Relaxed structures: Na4UO5

Films of Na4UO5 with (001) faces were cut to different thicknesses. Each has the bulk's composition, and bare surfaces. Indices refer to the conventional cell of the ordered crystal (I4/m). The in-plane lattice was held at the bulk's, and all atoms relaxed.

Na4UO5 (I4/m), relaxed in r2SCAN+rVV10:
{"group": "I4/m", "cell": {"a": 7.422, "c": 4.624}, "sites": [["Na", "8h", 0.093, 0.6943, 0.5], ["O", "2b", 0, 0, 0.5], ["O", "8h", 0.0813, 0.74, 0], ["U", "2a", 0, 0, 0]]}

The (001) surface of Na4UO5 (I4/m), 4.6 Å film, relaxed in r2SCAN+rVV10:
20
Lattice="7.4207 0 0 0 7.4207 0 0 0 15.3001" pbc="T T F"
O 4.314 1.78 6.419
O 1.78 3.107 6.419
U 3.71 3.71 6.45
O 5.641 4.314 6.419
O 3.107 5.641 6.419
Na 2.224 0.656 6.478
Na 6.765 2.224 6.478
Na 0.656 5.197 6.478
Na 5.197 6.765 6.478
O 0 0 6.767
O 3.71 3.71 8.533
Na 4.367 1.486 8.822
Na 1.486 3.054 8.822
Na 5.934 4.367 8.822
Na 3.054 5.934 8.822
U 0 0 8.85
O 1.93 0.603 8.881
O 6.818 1.93 8.881
O 0.603 5.49 8.881
O 5.49 6.818 8.881

The (001) surface of Na4UO5 (I4/m), 6.9 Å film, relaxed in r2SCAN+rVV10:
30
Lattice="7.4207 0 0 0 7.4207 0 0 0 17.6001" pbc="T T F"
O 4.292 1.817 6.417
O 1.817 3.129 6.417
O 5.603 4.292 6.417
O 3.129 5.603 6.417
Na 2.211 0.676 6.485
Na 6.745 2.211 6.485
U 3.71 3.71 6.524
Na 0.676 5.21 6.485
Na 5.21 6.745 6.485
O 0 0 6.694
U 0 0 8.8
O 1.999 0.656 8.8
Na 4.385 1.399 8.8
O 6.765 1.999 8.8
Na 1.399 3.036 8.8
O 3.71 3.71 8.8
Na 6.022 4.385 8.8
O 0.656 5.422 8.8
Na 3.036 6.022 8.8
O 5.422 6.765 8.8
O 0 0 10.906
Na 2.211 0.676 11.115
Na 6.745 2.211 11.115
U 3.71 3.71 11.077
Na 0.676 5.21 11.115
Na 5.21 6.745 11.115
O 4.292 1.817 11.183
O 1.817 3.129 11.183
O 5.603 4.292 11.183
O 3.129 5.603 11.183

The (001) surface of Na4UO5 (I4/m), 9.2 Å film, relaxed in r2SCAN+rVV10:
40
Lattice="7.4207 0 0 0 7.4207 0 0 0 19.9002" pbc="T T F"
O 4.294 1.805 6.409
O 1.805 3.127 6.409
O 5.616 4.294 6.409
O 3.127 5.616 6.409
Na 2.209 0.667 6.454
Na 6.754 2.209 6.454
U 3.71 3.71 6.495
Na 0.667 5.211 6.454
Na 5.211 6.754 6.454
O 0 0 6.683
O 3.71 3.71 8.704
U 0 0 8.799
O 1.951 0.622 8.787
Na 4.394 1.425 8.796
O 6.799 1.951 8.787
Na 1.425 3.027 8.796
Na 5.996 4.394 8.796
O 0.622 5.47 8.787
Na 3.027 5.996 8.796
O 5.47 6.799 8.787
Na 2.285 0.684 11.104
O 4.332 1.759 11.113
Na 6.737 2.285 11.104
O 1.759 3.089 11.113
U 3.71 3.71 11.102
O 5.661 4.332 11.113
Na 0.684 5.136 11.104
O 3.089 5.661 11.113
Na 5.136 6.737 11.104
O 0 0 11.196
O 3.71 3.71 13.218
U 0 0 13.405
Na 4.377 1.501 13.446
Na 1.501 3.044 13.446
Na 5.92 4.377 13.446
Na 3.044 5.92 13.446
O 1.905 0.584 13.492
O 6.837 1.905 13.492
O 0.584 5.515 13.492
O 5.515 6.837 13.492
